Relaxed structures: AlVC2

One point defect at a time was put into AlVC2: Al vacancy; C interstitial; H interstitial. The perfect cell has 32 atoms. Its lattice was held, and the atoms relaxed.

A neutral Al vacancy in AlVC2 (P63mc), 32-atom cell, spin-polarized, relaxed in PBEsol (VASP):
{"group": "P3m1", "cell": {"a": 6.584, "c": 9.823}, "sites": [["Al", "1b", "1/3", "2/3", 0.4526], ["Al", "3d", 0.3284, 0.1642, 0.4466], ["Al", "3d", 0.506, 0.0121, 0.9411], ["C", "1a", 0, 0, 0.7306], ["C", "1b", "1/3", "2/3", 0.243], ["C", "1c", "2/3", "1/3", 0.009], ["C", "1c", "2/3", "1/3", 0.4939], ["C", "3d", 0.1659, 0.3317, 0.5078], ["C", "3d", 0.1771, 0.3542, 0.0021], ["C", "3d", 0.3303, 0.1652, 0.2351], ["C", "3d", 0.5025, 0.0051, 0.7339], ["V", "1c", "2/3", "1/3", 0.1969], ["V", "1c", "2/3", "1/3", 0.6829], ["V", "3d", 0.1663, 0.3327, 0.6962], ["V", "3d", 0.1674, 0.3348, 0.1883]]}

A neutral C interstitial in AlVC2 (P63mc), 32-atom cell, spin-polarized, relaxed in PBEsol (VASP):
33
Lattice="6.5837 0 0 -3.2918 5.7016 0 0 0 9.8225" pbc="T T T"
C 3.292 0.014 0.049
C 0 0.181 0.01
C 0 0.899 1.149
V 1.68 2.824 1.841
V 4.904 2.824 1.841
V 0 5.656 1.92
C 0 1.74 2.226
C 3.292 1.876 2.334
C -1.583 4.639 2.415
C 1.583 4.639 2.415
V 3.292 5.402 2.707
Al 0 1.84 4.385
Al 3.292 1.868 4.382
Al -1.552 4.639 4.507
Al 1.552 4.639 4.507
C 3.292 5.603 4.768
C 1.622 2.75 4.95
C 4.961 2.75 4.95
C 0 5.699 4.973
V 0 0.001 6.697
V 1.651 2.835 6.799
V 4.933 2.835 6.799
V 0 5.667 6.814
C 1.636 0.926 7.202
C 4.948 0.926 7.202
C 0 3.768 7.211
C 3.292 3.847 7.236
Al 1.744 1.027 9.214
Al 4.84 1.027 9.214
Al 0 3.833 9.279
Al 3.292 3.931 9.305
C -1.68 2.913 9.814
C 1.68 2.913 9.814

A neutral H interstitial in AlVC2 (P63mc), 32-atom cell, spin-polarized, relaxed in PBEsol (VASP):
33
Lattice="6.5837 0 0 -3.2918 5.7016 0 0 0 9.8225" pbc="T T T"
V 3.264 0.006 1.786
V 6.549 0.001 1.825
V 4.929 2.846 1.791
V 1.619 2.865 1.825
C 3.277 1.91 2.233
C -1.67 4.744 2.233
C -0.012 1.898 2.268
C 1.594 4.771 2.298
Al -0.007 1.895 4.341
Al 3.315 1.97 4.264
Al -1.704 4.682 4.264
Al 1.575 4.782 4.373
C 3.196 0.045 4.912
C 4.942 2.838 4.926
C 1.644 2.859 4.898
C 3.275 5.685 4.898
H 2.298 0.564 5.414
V 1.638 2.862 6.754
V 4.92 2.851 6.776
V 3.27 5.688 6.754
V -0.001 5.692 6.907
C 1.634 0.947 7.194
C 4.929 0.942 7.192
C -0.007 3.798 7.192
C 3.276 3.8 7.188
Al 3.272 3.802 9.249
Al 4.932 0.949 9.258
Al 1.618 0.956 9.26
Al -0.01 3.791 9.258
C 3.275 0 9.757
C 1.632 2.852 9.806
C 4.921 2.851 9.771
C 3.275 5.698 9.806
